Ba2SrAg (Pnma)

The starting structure is a calculated one from the Alexandria database (agm005655893).

Our DFT code relaxed the cell in r2SCAN, with our DFT code's soft PAW datasets, plane waves to 500 eV, Gaussian smearing of 0.1 eV. That geometry also served for the hybrid HSE06 (our DFT code). A copy was also relaxed with PBEsol (our DFT code) and the machine-learned potential MACE-MPA-0.

Computing times, on virtual CPUs of a shared Intel Xeon server
Method | k-points | One run
r2SCAN (our DFT code) | 4×3×4 | 2.7 min on 2 CPUs
r2SCAN (VASP) | 4×3×4 | not given
PBEsol (our DFT code) | 4×3×4 | 97 s on 2 CPUs
r2SCAN+SOC (our DFT code) | 4×3×4 | 74 s on 8 CPUs
mBEEF (VASP) | 4×3×4 | not given
HSE06 (our DFT code) | 4×3×4 | 2.1 min on 8 CPUs
MACE-MPA-0 | n/a | under 1 s on 1 CPU
One run is the wall time to compute the 16-atom cell from scratch, at fixed geometry with those k-points, plus any analysis of its bands, orbitals and charges, which differs between methods.

HSE06 tends to make a metal's bands too wide and its moments too large, so a GGA is often nearer to measurement. The density of states is a broadened average over interpolated bands, and can be 20% or more from the value at the Fermi level itself.

Property | r2SCAN | HSE06 | PBEsol | MACE-MPA-0
Formation energy (eV/atom) | −0.130 | n/a | −0.127 | −0.150
Volume per atom (Å³) | 47.87 | n/a | 43.79 | 47.01
Bulk modulus (GPa) | n/a | n/a | 14 | 13
Density of states within 0.4 eV of E_F (states/eV per atom) | 1.17 | 1.02 | 1.16 | n/a
Shear modulus (GPa) | n/a | n/a | 7 | 6
Debye temperature from elasticity (K) | n/a | n/a | 117 | 114
Highest phonon at Γ (cm⁻¹) | n/a | n/a | 105 | 90

It has no band gap in r2SCAN. It has none in HSE06 either.

At 0 K, PBEsol finds no imaginary vibration at the zone centre.

The crystal is orthorhombic (Pnma). Its primitive cell in extended XYZ format, in Å:
16
Lattice="8.6194 0 0 0 11.4598 0 0 0 7.7542" pbc="T T T"
Sr 0.353 2.865 5.086
Sr 8.267 8.595 2.668
Sr 3.957 8.595 1.209
Sr 4.663 2.865 6.545
Ag 3.257 2.865 3.577
Ag 5.362 8.595 4.178
Ag 1.053 8.595 7.454
Ag 7.567 2.865 0.3
Ba 1.537 0.784 1.324
Ba 7.082 10.675 6.43
Ba 2.772 10.675 5.201
Ba 5.847 0.784 2.553
Ba 5.847 4.946 2.553
Ba 2.772 6.514 5.201
Ba 7.082 6.514 6.43
Ba 1.537 4.946 1.324